Crystal record: Y2TiAu6 (P6/mmm)

This crystal was derived from Y2ZrCu6 (P6/mmm) by replacing Zr by Ti, then replacing Cu by Au.

Our DFT code relaxed the cell in PBEsol, with our DFT code's soft PAW datasets, plane waves to 420 eV, Gaussian smearing of 0.1 eV. That geometry also served for the hybrid HSE06 (our DFT code). A copy was also relaxed with the machine-learned potential MACE-MPA-0.

Computing times, on virtual CPUs of a shared AMD EPYC server
Method | k-points | One run
PBEsol (our DFT code) | 5×5×10 | 77 s on 1 CPU
r2SCAN (GPAW) | 5×5×10 | not given
mBEEF (VASP) | 5×5×10 | not given
HSE06 (our DFT code) | 5×5×10 | 2.5 min on 16 CPUs
HISS (our DFT code) | 5×5×10 | 91 s on 16 CPUs
MACE-MPA-0 | n/a | under 1 s on 1 CPU
PBEsol+DMFT (w2dynamics) | 12×6×6 | not given
One run is the wall time to compute the 9-atom cell from scratch, at fixed geometry with those k-points, plus any analysis of its bands, orbitals and charges, which differs between methods. DMFT's k-points and times are for primitive cells, which can have fewer atoms, and one run covers its bands and all the iterations of its loop.

HSE06 tends to make a metal's bands too wide and its moments too large, so a GGA is often nearer to measurement. The density of states is a broadened average over interpolated bands, and can be 20% or more from the value at the Fermi level itself. Bulk Y2TiAu6 was computed with parallel spins. At its relaxed geometry under PBEsol, one antiparallel start ends within 15 meV per magnetic atom, so the true order is left open.

The crystal is hexagonal (P6/mmm). Its primitive cell in extended XYZ format, in Å:
9
Lattice="8.0634 0 0 -4.0317 6.9831 0 0 0 3.0657" pbc="T T T"
Au 2.663 0 1.533
Au 5.4 0 1.533
Au 1.332 2.306 1.533
Au 2.7 4.677 1.533
Au -1.332 2.306 1.533
Au -2.7 4.677 1.533
Y 0 4.655 0
Y 4.032 2.328 0
Ti 0 0 0

Property | PBEsol | HSE06 | MACE-MPA-0
Formation energy (eV/atom) | −0.546 | n/a | −0.552
Spin moment per atom (μB) | 0.06 | 0.19 | n/a
Volume per atom (Å³) | 19.18 | n/a | 20.73
Bulk modulus (GPa) | n/a | n/a | 98
Density of states at E_F (states/eV per atom) | 0.82 | 0.55 | n/a
Highest phonon at Γ (cm⁻¹) | 180 | n/a | 164

It has no band gap in PBEsol. It has none in HSE06 or HISS either. With 6×6×13 k-points in place of 5×5×10, PBEsol gives a density of states at E_F of 0.72 states/eV per atom. Dynamical mean-field theory (PBEsol+DMFT in w2dynamics; U = 3.7 eV and J = 0.57 eV on Ti d) describes the paramagnet at 600 K. Such results depend on U and J. The paramagnet is a Fermi liquid. It has a mass enhancement of 1.2 and no large unscreened d moment.

At 0 K, PBEsol finds a vibration that is very soft or unstable.